Crystal record: NbCuNi6 (Cmmm)

This crystal was modelled from NbNi3 (I4/mmm) by replacing 50% of the Nb by Cu in an ordered pattern.

Method
r2SCAN: meta-GGA DFT (our DFT code), gave the structure
HSE06: hybrid DFT (our DFT code), relaxed for itself
PBEsol: plane-wave DFT (our DFT code), relaxed for itself
SevenNet-l3i5: machine-learned potential, relaxed for itself

Computing times, on virtual CPUs of a shared AMD EPYC server
Method | k-points | One run
r2SCAN (our DFT code) | 9×9×8 | 89 s on 1 CPU
r2SCAN (VASP) | 9×9×8 | not given
PBEsol (our DFT code) | 9×9×8 | 52 s on 1 CPU
r2SCAN+rVV10 (our DFT code) | 9×9×8 | 67 s on 1 CPU
MS0 (VASP) | 9×9×8 | not given
HSE06 (our DFT code) | 7×7×7 | 52 s on 6 CPUs
SevenNet-l3i5 | n/a | under 1 s on 1 CPU
One run is the wall time to compute the 8-atom cell from scratch, at fixed geometry with those k-points, plus any analysis of its bands, orbitals and charges, which differs between methods.

The properties listed below are for a state with no moment on Ni. HSE06 tends to make a metal's bands too wide and its moments too large, so a GGA is often nearer to measurement. The density of states is a broadened average over interpolated bands, and can be 20% or more from the value at the Fermi level itself.

Properties
Property | r2SCAN | HSE06 | PBEsol | SevenNet-l3i5
Formation energy (eV/atom) | −0.048 | 0.034 | −0.103 | −0.148
Volume per atom (Å³) | 11.39 | 11.41 | 11.28 | 11.69
Bulk modulus (GPa) | n/a | 205 | 221 | 204
Density of states within 0.4 eV of E_F (states/eV per atom) | 1.18 | 0.54 | 1.22 | n/a
Shear modulus (GPa) | n/a | 75 | 82 | 64
Debye temperature from elasticity (K) | n/a | 422 | 440 | 393

It has no band gap in r2SCAN, and the states at the Fermi level are mainly Ni d. It has none in HSE06 either.

Stability
At 0 K, r2SCAN finds no imaginary vibration at the zone centre. Its r2SCAN energy of mixing from NbNi3 and CuNi3 in the I4/mmm structure is +69 meV/atom.

Structure
data_NbCuNi6
_symmetry_space_group_name_H-M 'Cmmm'
_symmetry_Int_Tables_number 65
_cell_length_a 5.103
_cell_length_b 6.996
_cell_length_c 5.105
_cell_angle_alpha 90
_cell_angle_beta 90
_cell_angle_gamma 90
loop_
_atom_site_label
_atom_site_fract_x
_atom_site_fract_y
_atom_site_fract_z
Ni1 0 0.5 0
Ni2 0 0 0.5
Ni3 0.25 0.25 0.2416
Cu1 0 0 0
Nb1 0 0.5 0.5